Relaxed structures: Cu2AlGaS4

In Cu2AlGaS4, every Cu atom was replaced by Li, Ag or Au. Each began in the structure of Cu2AlGaS4, and the atoms and the lattice relaxed within its symmetry.

Ag2AlGaS4 (I-4), relaxed in WC (SIESTA):
{"group": "I-4", "cell": {"a": 5.696, "c": 10.462}, "sites": [["Ag", "2a", 0, 0, 0], ["Ag", "2c", 0, 0.5, 0.25], ["Al", "2b", 0, 0, 0.5], ["Ga", "2d", 0, 0.5, 0.75], ["S", "8g", 0.2159, 0.7515, 0.6238]]}

Au2AlGaS4 (I-4), unstable to distortion according to a learned potential, relaxed in WC (SIESTA):
{"group": "I-4", "cell": {"a": 5.615, "c": 10.673}, "sites": [["Al", "2b", 0, 0, 0.5], ["Au", "2a", 0, 0, 0], ["Au", "2c", 0, 0.5, 0.25], ["Ga", "2d", 0, 0.5, 0.75], ["S", "8g", 0.2202, 0.7518, 0.624]]}
